Relaxed structures: Ba3CaRh2O9

In Ba3CaRh2O9, one O atom in 18 (next to 1 Rh) was replaced by C or F. All runs used one cell of 30 atoms, in which the atoms and the lattice relaxed.

Ba3CaRh2O9 (P-3m1), spin-polarized, relaxed in r2SCAN:
{"group": "P-3m1", "cell": {"a": 5.802, "c": 7.158}, "sites": [["Ba", "1a", 0, 0, 0], ["Ba", "2d", "1/3", "2/3", 0.6692], ["Ca", "1b", 0, 0, 0.5], ["O", "3e", 0, 0.5, 0], ["O", "6i", 0.179, 0.358, 0.314], ["Rh", "2d", "1/3", "2/3", 0.1597]]}

C substituting for O (next to 1 Rh) in Ba3CaRh2O9 (P-3m1), 1 in 18, spin-polarized, relaxed in r2SCAN:
30
Lattice="5.8613 -0.0159 0.0276 -2.9445 5.0681 -0.0276 0.0681 -0.0393 14.4069" pbc="T T T"
O 1.394 2.563 0.031
Rh 2.89 1.7 1.135
O 4.252 0.913 2.217
Ba -0.005 3.371 2.211
O 1.568 0.894 2.283
O 2.927 3.247 2.283
Ca 5.723 0.064 3.533
Ba 2.854 1.72 4.722
O 0.06 1.772 4.94
O 1.413 4.114 4.94
C -1.351 4.148 5.015
Rh -0.159 3.46 5.909
O 1.818 2.318 7.163
Ba 5.812 0.013 7.328
O -1.2 2.453 7.315
O 0.192 4.865 7.315
Rh 2.993 1.64 8.416
O 1.611 0.886 9.493
O 4.33 0.868 9.539
O 2.955 3.214 9.493
Ba 0.032 3.35 9.594
Ca -2.883 5.033 10.805
Ba 2.973 1.651 12.04
O -1.297 4.117 12.099
O 0.054 1.774 12.164
O 1.408 4.119 12.164
Rh 0.032 3.35 13.236
O 2.941 -0.016 14.392
Ba 5.911 -0.044 14.403
O 4.401 2.513 14.392

C substituting for O (next to 1 Rh) in Ba3CaRh2O9 (P-3m1), 1 in 18, spin-polarized, relaxed in PBEsol:
30
Lattice="5.8168 -0.0268 0.0356 -2.9316 5.0241 -0.0356 0.0877 -0.0506 14.2913" pbc="T T T"
O 1.364 2.544 0.065
Rh 2.867 1.676 1.128
O 4.238 0.885 2.183
Ba -0.022 3.344 2.191
O 1.564 0.869 2.287
O 2.915 3.208 2.287
Ca 5.681 0.052 3.515
Ba 2.816 1.706 4.655
O 0.031 1.766 4.887
O 1.371 4.087 4.887
C -1.384 4.131 5.013
Rh -0.157 3.422 5.878
O 1.803 2.29 7.051
Ba 5.777 -0.004 7.288
O -1.179 2.41 7.286
O 0.208 4.813 7.286
Rh 2.992 1.604 8.327
O 1.604 0.867 9.388
O 2.937 3.175 9.388
O 4.315 0.84 9.498
Ba 0.056 3.299 9.536
Ca -2.845 4.974 10.706
Ba 2.981 1.61 11.948
O -1.259 4.058 11.964
O 0.092 1.726 12.071
O 1.437 4.055 12.071
Rh 0.05 3.303 13.128
Ba 5.892 -0.071 14.292
O 2.919 -0.024 14.265
O 4.365 2.481 14.265

C substituting for O (next to 1 Rh) in Ba3CaRh2O9 (P-3m1), 1 in 18, spin-polarized, relaxed in HSE06 (doubtful: the cells may be in different spin or electronic states, so their differences needn't come from the stated change):
30
Lattice="5.8354 0.0084 0.0023 -2.9104 5.0578 -0.0023 0.0054 -0.0031 14.4489" pbc="T T T"
O 1.304 2.625 0.024
Rh 2.868 1.721 1.156
O 1.548 0.913 2.233
O 4.211 0.946 2.21
O 2.908 3.269 2.233
Ba -0.04 3.401 2.178
Ca 5.679 0.099 3.529
Ba 2.85 1.732 4.937
O 0.121 1.739 4.996
C -1.26 4.105 4.958
O 1.48 4.092 4.996
Rh -0.132 3.454 5.915
Ba 5.767 0.048 7.315
O 1.728 2.38 7.303
O -1.267 2.478 7.258
O 0.145 4.925 7.258
Rh 2.948 1.676 8.461
O 4.306 0.891 9.489
Ba 0.021 3.366 9.528
O 1.612 0.893 9.569
O 2.958 3.223 9.569
Ca -2.901 5.052 10.842
Ba 2.906 1.7 12.057
O 0.022 1.808 12.205
O -1.318 4.138 12.222
O 1.37 4.143 12.205
Rh -0.011 3.384 13.254
Ba 5.789 0.035 14.408
O 2.834 0.091 14.44
O 4.263 2.566 14.44

F substituting for O (next to 1 Rh) in Ba3CaRh2O9 (P-3m1), 1 in 18, spin-polarized, relaxed in r2SCAN:
30
Lattice="5.8156 -0.0067 0.0064 -2.9136 5.0331 -0.0064 0.0158 -0.0091 14.3283" pbc="T T T"
O 2.907 -0.003 0.011
O -1.458 2.517 0.005
Rh 2.895 1.679 1.145
O 1.552 0.898 2.263
O 4.232 0.908 2.271
O 2.901 3.233 2.263
Ba 0.008 3.346 2.293
Ca 5.763 0.024 3.551
Ba 2.903 1.675 4.78
F -1.339 4.124 4.79
O 0.057 1.761 4.955
O 1.405 4.096 4.955
Rh 0.073 3.309 6.086
O 2.862 0.021 7.111
O 4.315 2.538 7.111
Ba 5.814 -0.006 7.21
O 1.398 2.544 7.252
Rh 2.931 1.659 8.311
O 1.614 0.865 9.443
O 4.304 0.866 9.358
O 2.96 3.196 9.443
Ba 0.008 3.347 9.568
Ca -2.895 5.022 10.746
Ba 2.915 1.668 11.971
O -0.002 1.799 12.068
O -1.349 4.13 12.087
O 1.343 4.129 12.068
Rh 0.003 3.349 13.181
Ba 5.827 -0.013 14.322
O 1.462 2.507 14.325

F substituting for O (next to 1 Rh) in Ba3CaRh2O9 (P-3m1), 1 in 18, spin-polarized, relaxed in PBEsol:
30
Lattice="5.7702 -0.0072 0.0003 -2.8913 4.9935 -0.0003 0.0008 -0.0004 14.2385" pbc="T T T"
O -1.425 2.485 0.025
O 0.015 4.978 0.025
Rh 2.87 1.667 1.134
O 1.515 0.898 2.234
O 2.858 3.225 2.234
O 4.185 0.908 2.289
Ba 0.01 3.319 2.253
Ca 5.721 0.021 3.531
Ba 2.886 1.658 4.727
F -1.277 4.061 4.693
O 0.102 1.717 4.968
O 1.443 4.04 4.968
Rh 0.07 3.284 6.062
O 2.779 0.058 7.009
O 4.218 2.55 7.009
Ba 5.763 -0.003 7.169
O 1.309 2.568 7.322
Rh 2.892 1.655 8.243
O 4.286 0.85 9.247
O 1.614 0.843 9.402
O 2.956 3.168 9.402
Ba -0.015 3.333 9.542
Ca -2.89 4.993 10.678
Ba 2.874 1.665 11.895
O -0.036 1.797 11.975
O -1.378 4.12 12.041
O 1.305 4.119 11.975
Rh -0.014 3.332 13.101
Ba 5.764 -0.004 14.223
O 1.455 2.484 14.201
